Relaxed structures: Fe3Pt2Ni3

Biaxial strain was applied to Fe3Pt2Ni3 in the (010) plane. Positive strain is tensile. The atoms and the rest of the lattice relaxed, so that the only stress is the imposed one.

Fe3Pt2Ni3 (Pmmm), spin-polarized, relaxed in PBEsol (VASP):
{"group": "Pmmm", "cell": {"a": 3.633, "b": 3.665, "c": 7.23}, "sites": [["Fe", "1g", 0, 0.5, 0.5], ["Fe", "2t", 0.5, 0.5, 0.2502], ["Ni", "1b", 0.5, 0, 0], ["Ni", "1d", 0.5, 0, 0.5], ["Ni", "1e", 0, 0.5, 0], ["Pt", "2q", 0, 0, 0.2487]]}

Fe3Pt2Ni3 (Pmmm), -1% biaxial strain in the (010) plane, spin-polarized, relaxed in PBEsol (VASP):
{"group": "Pmmm", "cell": {"a": 3.596, "b": 3.703, "c": 7.158}, "sites": [["Fe", "1g", 0, 0.5, 0.5], ["Fe", "2t", 0.5, 0.5, 0.2504], ["Ni", "1b", 0.5, 0, 0], ["Ni", "1d", 0.5, 0, 0.5], ["Ni", "1e", 0, 0.5, 0], ["Pt", "2q", 0, 0, 0.2488]]}

Fe3Pt2Ni3 (Pmmm), -0.5% biaxial strain in the (010) plane, spin-polarized, relaxed in PBEsol (VASP):
{"group": "Pmmm", "cell": {"a": 3.614, "b": 3.684, "c": 7.194}, "sites": [["Fe", "1g", 0, 0.5, 0.5], ["Fe", "2t", 0.5, 0.5, 0.2503], ["Ni", "1b", 0.5, 0, 0], ["Ni", "1d", 0.5, 0, 0.5], ["Ni", "1e", 0, 0.5, 0], ["Pt", "2q", 0, 0, 0.2488]]}

Fe3Pt2Ni3 (Pmmm), +0.5% biaxial strain in the (010) plane, spin-polarized, relaxed in PBEsol (VASP):
{"group": "Pmmm", "cell": {"a": 3.645, "b": 3.651, "c": 7.266}, "sites": [["Fe", "1d", 0.5, 0, 0.5], ["Fe", "2t", 0.5, 0.5, 0.2501], ["Ni", "1b", 0.5, 0, 0], ["Ni", "1e", 0, 0.5, 0], ["Ni", "1g", 0, 0.5, 0.5], ["Pt", "2q", 0, 0, 0.2487]]}

Fe3Pt2Ni3 (Pmmm), +1% biaxial strain in the (010) plane, spin-polarized, relaxed in PBEsol (VASP):
{"group": "Pmmm", "cell": {"a": 3.626, "b": 3.669, "c": 7.302}, "sites": [["Fe", "1d", 0.5, 0, 0.5], ["Fe", "2t", 0.5, 0.5, 0.25], ["Ni", "1b", 0.5, 0, 0], ["Ni", "1e", 0, 0.5, 0], ["Ni", "1g", 0, 0.5, 0.5], ["Pt", "2q", 0, 0, 0.2487]]}

Fe3Pt2Ni3 (Pmmm), +1% biaxial strain in the (010) plane, other dimensions held, spin-polarized, relaxed in PBEsol (VASP):
{"group": "Pmmm", "cell": {"a": 3.665, "b": 3.669, "c": 7.302}, "sites": [["Fe", "1d", 0.5, 0, 0.5], ["Fe", "2t", 0.5, 0.5, 0.2499], ["Ni", "1b", 0.5, 0, 0], ["Ni", "1e", 0, 0.5, 0], ["Ni", "1g", 0, 0.5, 0.5], ["Pt", "2q", 0, 0, 0.2487]]}
